Relaxed structures: Ti4CoAl3

In Ti4CoAl3, one Co atom in 5 was replaced by Ir or Pt. All runs used one cell of 40 atoms, in which the atoms and the lattice relaxed.

Ir substituting for Co in Ti4CoAl3 (Cm), 1 in 5, relaxed in r2SCAN:
40
Lattice="-4.9486 0 7.7004 5.3292 -7.5476 -0.0148 5.3292 7.5476 -0.0148" pbc="T T T"
Al 3.953 -3.031 0.441
Al 9.233 -1.539 0.44
Al 9.233 1.539 0.44
Al 3.953 3.031 0.441
Al 3.952 0 0.48
Co 5.726 -4.536 1.512
Co 5.74 -1.526 1.51
Ir 0.422 0 1.512
Co 5.74 1.526 1.51
Co 5.726 4.536 1.512
Al 2.271 -4.5 2.359
Al 2.329 -1.552 2.353
Al 7.589 0 2.353
Al 2.329 1.552 2.353
Al 2.271 4.5 2.359
Ti 4.531 -3.017 3.218
Ti 4.531 3.017 3.218
Ti -0.864 -1.531 3.283
Ti 4.526 0 3.254
Ti -0.864 1.531 3.283
Al 6.568 -1.517 4.246
Al 1.214 0 4.212
Al 6.568 1.517 4.246
Al 1.193 -3.008 4.27
Al 1.193 3.008 4.27
Ti 3.237 -4.506 5.33
Ti 3.211 -1.508 5.343
Ti 3.211 1.508 5.343
Ti 3.237 4.506 5.33
Ti -2.105 0 5.351
Ti 0.008 -4.557 6.125
Ti 0.019 -1.468 6.144
Ti 5.344 0 6.135
Ti 0.019 1.468 6.144
Ti 0.008 4.557 6.125
Ti 1.904 -3.031 7.397
Ti -3.381 -1.544 7.373
Ti 1.901 0 7.43
Ti -3.381 1.544 7.373
Ti 1.904 3.031 7.397

Ir substituting for Co in Ti4CoAl3 (Cm), 1 in 5, relaxed in PBEsol:
40
Lattice="-5.015 0 7.6487 5.3412 -7.4882 -0.0529 5.3412 7.4882 -0.0529" pbc="T T T"
Al 3.955 -3.011 0.403
Al 9.243 -1.53 0.354
Al 3.957 0 0.43
Al 9.243 1.53 0.354
Al 3.955 3.011 0.403
Co 5.72 -4.51 1.463
Co 5.727 -1.516 1.457
Ir 0.399 0 1.492
Co 5.727 1.516 1.457
Co 5.72 4.51 1.463
Al 2.253 -4.465 2.317
Al 2.319 -1.533 2.313
Al 7.581 0 2.265
Al 2.319 1.533 2.313
Al 2.253 4.465 2.317
Ti 4.524 -2.995 3.152
Ti 4.523 0 3.18
Ti 4.524 2.995 3.152
Ti -0.892 -1.516 3.255
Ti -0.892 1.516 3.255
Al 1.174 -2.979 4.224
Al 6.558 -1.504 4.169
Al 1.183 0 4.188
Al 6.558 1.504 4.169
Al 1.174 2.979 4.224
Ti 3.218 -4.468 5.261
Ti 3.2 -1.496 5.271
Ti -2.132 0 5.323
Ti 3.2 1.496 5.271
Ti 3.218 4.468 5.261
Ti -0.036 -4.51 6.05
Ti 5.311 0 6.022
Ti -0.036 4.51 6.05
Ti -0.036 -1.476 6.07
Ti -0.036 1.476 6.07
Ti 1.853 -3.001 7.279
Ti -3.442 -1.529 7.296
Ti 1.855 0 7.291
Ti -3.442 1.529 7.296
Ti 1.853 3.001 7.279

Ir substituting for Co in Ti4CoAl3 (Cm), 1 in 5, relaxed in HSE06:
40
Lattice="-5.0525 0 7.7299 5.3711 -7.4918 -0.0599 5.3711 7.4918 -0.0599" pbc="T T T"
Al 4.025 -3.015 0.353
Al 9.336 -1.53 0.353
Al 9.336 1.53 0.353
Al 4.025 3.015 0.353
Al 4.019 0 0.473
Co 5.792 -1.522 1.45
Co 5.792 1.522 1.45
Co 5.769 -4.491 1.45
Ir 0.399 0 1.528
Co 5.769 4.491 1.45
Al 2.252 -4.443 2.345
Al 2.304 -1.548 2.347
Al 7.621 0 2.286
Al 2.304 1.548 2.347
Al 2.252 4.443 2.345
Ti 4.537 -2.982 3.159
Ti 4.537 2.982 3.159
Ti -0.927 -1.519 3.304
Ti 4.503 0 3.272
Ti -0.927 1.519 3.304
Al 6.584 -1.507 4.159
Al 1.172 0 4.166
Al 6.584 1.507 4.159
Al 1.118 -2.991 4.299
Al 1.118 2.991 4.299
Ti 3.239 -4.474 5.301
Ti 3.172 -1.484 5.317
Ti 3.172 1.484 5.317
Ti 3.239 4.474 5.301
Ti -2.202 0 5.369
Ti -0.043 -4.617 6.091
Ti -0.039 -1.387 6.121
Ti 5.355 0 6.082
Ti -0.039 1.387 6.121
Ti -0.043 4.617 6.091
Ti 1.869 -3.01 7.357
Ti -3.452 -1.54 7.404
Ti 1.86 0 7.409
Ti -3.452 1.54 7.404
Ti 1.869 3.01 7.357

Pt substituting for Co in Ti4CoAl3 (Cm), 1 in 5, relaxed in r2SCAN:
40
Lattice="-5.0336 0 7.7038 5.3721 -7.5329 -0.0456 5.3721 7.5329 -0.0456" pbc="T T T"
Al 3.989 -3.03 0.413
Al 9.298 -1.551 0.378
Al 3.987 0 0.44
Al 9.298 1.551 0.378
Al 3.989 3.03 0.413
Co 5.765 -4.54 1.476
Co 5.765 -1.511 1.474
Pt 0.413 0 1.506
Co 5.765 1.511 1.474
Co 5.765 4.54 1.476
Al 2.256 -4.488 2.347
Al 2.344 -1.551 2.336
Al 7.621 0 2.304
Al 2.344 1.551 2.336
Al 2.256 4.488 2.347
Ti 4.561 -3.023 3.174
Ti 4.548 0 3.206
Ti 4.561 3.023 3.174
Ti -0.924 -1.542 3.307
Ti -0.924 1.542 3.307
Al 1.18 -2.984 4.25
Al 6.594 -1.512 4.2
Al 1.188 0 4.22
Al 6.594 1.512 4.2
Al 1.18 2.984 4.25
Ti 3.227 -4.491 5.299
Ti 3.22 -1.498 5.312
Ti 3.22 1.498 5.312
Ti 3.227 4.491 5.299
Ti -2.155 0 5.353
Ti -0.018 -4.542 6.1
Ti -0.024 -1.483 6.124
Ti 5.361 0 6.084
Ti -0.024 1.483 6.124
Ti -0.018 4.542 6.1
Ti -3.424 -1.557 7.335
Ti -3.424 1.557 7.335
Ti 1.874 -3.023 7.358
Ti 1.885 0 7.374
Ti 1.874 3.023 7.358

Pt substituting for Co in Ti4CoAl3 (Cm), 1 in 5, relaxed in PBEsol:
40
Lattice="-5.081 0 7.6524 5.3748 -7.4778 -0.0766 5.3748 7.4778 -0.0766" pbc="T T T"
Al 9.29 -1.535 0.313
Al 9.29 1.535 0.313
Al 3.987 -3.017 0.378
Al 3.981 0 0.408
Al 3.987 3.017 0.378
Co 5.745 -4.52 1.439
Co 5.75 -1.504 1.427
Co 5.75 1.504 1.427
Co 5.745 4.52 1.439
Pt 0.402 0 1.486
Al 7.609 0 2.224
Al 2.239 -4.448 2.308
Al 2.335 -1.537 2.303
Al 2.335 1.537 2.303
Al 2.239 4.448 2.308
Ti 4.553 -2.998 3.111
Ti 4.542 0 3.148
Ti 4.553 2.998 3.111
Ti -0.949 -1.53 3.28
Ti -0.949 1.53 3.28
Al 6.586 -1.5 4.129
Al 6.586 1.5 4.129
Al 1.154 -2.959 4.215
Al 1.158 0 4.191
Al 1.154 2.959 4.215
Ti 3.213 -4.45 5.234
Ti 3.201 -1.488 5.244
Ti 3.201 1.488 5.244
Ti 3.213 4.45 5.234
Ti -2.173 0 5.326
Ti -0.056 -4.518 6.031
Ti 5.33 0 5.985
Ti -0.056 4.518 6.031
Ti -0.071 -1.478 6.059
Ti -0.071 1.478 6.059
Ti 1.829 -2.997 7.247
Ti 1.829 2.997 7.247
Ti -3.466 -1.549 7.263
Ti 1.842 0 7.252
Ti -3.466 1.549 7.263

Pt substituting for Co in Ti4CoAl3 (Cm), 1 in 5, relaxed in HSE06:
40
Lattice="-5.1913 0 7.7503 5.4402 -7.4499 -0.1114 5.4402 7.4499 -0.1114" pbc="T T T"
Al 4.091 -2.988 0.303
Al 9.451 -1.541 0.251
Al 9.451 1.541 0.251
Al 4.091 2.988 0.303
Al 4.077 0 0.395
Co 5.829 -4.47 1.393
Co 5.819 -1.503 1.407
Co 5.819 1.503 1.407
Co 5.829 4.47 1.393
Pt 0.4 0 1.51
Al 7.657 0 2.223
Al 2.226 -4.44 2.342
Al 2.314 -1.561 2.315
Al 2.314 1.561 2.315
Al 2.226 4.44 2.342
Ti 4.58 -2.984 3.075
Ti 4.58 2.984 3.075
Ti 4.52 0 3.197
Ti -1.001 -1.517 3.323
Ti -1.001 1.517 3.323
Al 6.598 -1.488 4.114
Al 6.598 1.488 4.114
Al 1.138 0 4.159
Al 1.102 -2.959 4.267
Al 1.102 2.959 4.267
Ti 3.216 -4.478 5.257
Ti 3.174 -1.445 5.282
Ti 3.174 1.445 5.282
Ti 3.216 4.478 5.257
Ti -2.269 0 5.382
Ti 5.362 0 6.013
Ti -0.101 -4.544 6.071
Ti -0.09 -1.406 6.092
Ti -0.09 1.406 6.092
Ti -0.101 4.544 6.071
Ti 1.839 -2.991 7.32
Ti 1.85 0 7.337
Ti 1.839 2.991 7.32
Ti -3.524 -1.537 7.356
Ti -3.524 1.537 7.356
